Relaxed structures: Nb3MoCrN5

The amount of S in Nb3MoCrN5 was varied, by putting it in place of one N atom (site 3 of 5) in cells of 40 and 10 atoms. In each cell the atoms and the lattice relaxed.

Nb3MoCrN5 (P3m1), relaxed in PBEsol (VASP):
{"group": "P3m1", "cell": {"a": 2.883, "c": 13.881}, "sites": [["Cr", "1a", 0, 0, 0.8976], ["Mo", "1a", 0, 0, 0.7092], ["N", "1c", "2/3", "1/3", 0.1946], ["N", "1c", "2/3", "1/3", 0.4016], ["N", "1c", "2/3", "1/3", 0.6093], ["N", "1c", "2/3", "1/3", 0.8067], ["N", "1c", "2/3", "1/3", 0.9883], ["Nb", "1a", 0, 0, 0.0901], ["Nb", "1a", 0, 0, 0.2976], ["Nb", "1a", 0, 0, 0.5049]]}

Nb3MoCrN5 (P3m1), relaxed in rev-vdW-DF2 (Quantum ESPRESSO):
{"group": "P3m1", "cell": {"a": 2.9, "c": 13.975}, "sites": [["Cr", "1a", 0, 0, 0.8976], ["Mo", "1a", 0, 0, 0.7091], ["N", "1c", "2/3", "1/3", 0.1946], ["N", "1c", "2/3", "1/3", 0.4017], ["N", "1c", "2/3", "1/3", 0.6094], ["N", "1c", "2/3", "1/3", 0.8066], ["N", "1c", "2/3", "1/3", 0.9882], ["Nb", "1a", 0, 0, 0.0902], ["Nb", "1a", 0, 0, 0.2977], ["Nb", "1a", 0, 0, 0.5049]]}

Nb3MoCrN5 (P3m1), relaxed in r2SCAN (VASP):
{"group": "P3m1", "cell": {"a": 2.919, "c": 14.017}, "sites": [["Cr", "1a", 0, 0, 0.8971], ["Mo", "1a", 0, 0, 0.7102], ["N", "1c", "2/3", "1/3", 0.1942], ["N", "1c", "2/3", "1/3", 0.4024], ["N", "1c", "2/3", "1/3", 0.6118], ["N", "1c", "2/3", "1/3", 0.8061], ["N", "1c", "2/3", "1/3", 0.9856], ["Nb", "1a", 0, 0, 0.0892], ["Nb", "1a", 0, 0, 0.2976], ["Nb", "1a", 0, 0, 0.5057]]}

S substituting for N (site 3 of 5) in Nb3MoCrN5 (P3m1), 5% S, relaxed in PBEsol (VASP):
{"group": "P3m1", "cell": {"a": 5.804, "c": 14.01}, "sites": [["Cr", "1c", "2/3", "1/3", 0.8975], ["Cr", "3d", 0.1664, 0.3328, 0.8973], ["Mo", "1c", "2/3", "1/3", 0.711], ["Mo", "3d", 0.1665, 0.333, 0.7113], ["N", "1a", 0, 0, 0.1913], ["N", "1a", 0, 0, 0.6134], ["N", "1a", 0, 0, 0.8087], ["N", "1a", 0, 0, 0.9883], ["N", "3d", 0.0033, 0.5017, 0.4013], ["N", "3d", 0.5, 0, 0.8077], ["N", "3d", 0.5001, 0.0003, 0.988], ["N", "3d", 0.5015, 0.003, 0.1913], ["N", "3d", 0.5019, 0.0038, 0.6122], ["Nb", "1c", "2/3", "1/3", 0.0881], ["Nb", "1c", "2/3", "1/3", 0.297], ["Nb", "1c", "2/3", "1/3", 0.5054], ["Nb", "3d", 0.1662, 0.3325, 0.0879], ["Nb", "3d", 0.1726, 0.3452, 0.2922], ["Nb", "3d", 0.173, 0.3459, 0.5102], ["S", "1a", 0, 0, 0.401]]}

S substituting for N (site 3 of 5) in Nb3MoCrN5 (P3m1), 20% S, relaxed in PBEsol (VASP):
10
Lattice="0 2.5295 1.4604 0 -2.5295 1.4604 14.6002 0 0" pbc="T T T"
Nb 1.176 0 0
Nb 4.05 0 0
Nb 7.658 0 0
Mo 10.494 0 0
Cr 13.104 0 0
N 2.596 0.843 1.46
S 5.84 0.843 1.46
N 9.143 0.843 1.46
N 11.861 0.843 1.46
N 14.38 0.843 1.46

S substituting for N (site 3 of 5) in Nb3MoCrN5 (P3m1), 20% S, relaxed in rev-vdW-DF2 (Quantum ESPRESSO):
10
Lattice="0 2.5461 1.47 0 -2.5461 1.47 14.7098 0 0" pbc="T T T"
Nb 1.183 0 0
Nb 4.075 0 0
Nb 7.721 0 0
Mo 10.575 0 0
Cr 13.201 0 0
N 2.614 0.849 1.47
S 5.884 0.849 1.47
N 9.215 0.849 1.47
N 11.949 0.849 1.47
N 14.486 0.849 1.47

S substituting for N (site 3 of 5) in Nb3MoCrN5 (P3m1), 20% S, relaxed in r2SCAN (VASP):
10
Lattice="0 2.5617 1.479 0 -2.5617 1.479 14.7502 0 0" pbc="T T T"
Nb 1.178 0 0
Nb 4.092 0 0
Nb 7.744 0 0
Mo 10.613 0 0
Cr 13.235 0 0
N 2.625 0.854 1.479
S 5.905 0.854 1.479
N 9.267 0.854 1.479
N 11.97 0.854 1.479
N 14.495 0.854 1.479
